Computed properties of Ga4Ta3NbO16 (I-42m)

Ga4Ta3NbO16 was built from ScNbO4 (I-4m2; itself made from TiO2 by substitution) by replacing Sc by Ga, then replacing 75% of the Nb by Ta in an ordered pattern.

Structure relaxed by PBEsol in a DFT program. Relaxed separately: the machine-learned potential MACE-MPA-0 and r2SCAN.

Computing times, on virtual CPUs of a shared Intel Xeon (Granite Rapids) server
Method | k-points | One run
PBEsol | 3×3×3 | 1.8 min on 1 CPU
r2SCAN | 3×3×3 | 58 s on 1 CPU
MACE-MPA-0 | n/a | under 1 s on 1 CPU
One run is the wall time to compute the 24-atom cell from scratch, at fixed geometry with those k-points, plus any analysis of its bands, orbitals and charges, which differs between methods.

Property | PBEsol | MACE-MPA-0 | r2SCAN
Band gap (eV) | 2.12 | n/a | 2.55
Formation energy (eV/atom) | −2.413 | −2.526 | −2.585
Volume per atom (Å³) | 12.18 | 12.58 | 12.12
Bulk modulus (GPa) | 183 | 172 | n/a
Harmonic-mean electron mass (m_e) | 0.561 | n/a | 0.602
Harmonic-mean hole mass (m_e) | 1.28 | n/a | 1.34
Shear modulus (GPa) | 53 | 57 | n/a

In PBEsol the gap is direct in this ordered cell; the valence edge is mainly O p; the conduction edge is mainly Nb d and Ta d.

At 0 K, PBEsol finds no imaginary vibration at the zone centre.

data_Ga4Ta3NbO16
_symmetry_space_group_name_H-M 'I-42m'
_symmetry_Int_Tables_number 121
_cell_length_a 5.399
_cell_length_b 5.399
_cell_length_c 20.047
_cell_angle_alpha 90
_cell_angle_beta 90
_cell_angle_gamma 90
loop_
_atom_site_label
_atom_site_fract_x
_atom_site_fract_y
_atom_site_fract_z
O1 0 0.5 0.15
O2 0 0 0.4001
O3 0 0 0.1
O4 0.2498 0.2498 0.2712
O5 0.25 0.25 0.4786
Ga1 0.2501 0.2501 0.3751
Ta1 0 0.5 0.25
Nb1 0 0 0.5
Ta2 0 0 0

Ta has 6 O at 1.96 to 2.01 Å; Nb has 6 O at 1.96 to 2.00 Å; Ga has 6 O at 1.97 to 2.08 Å.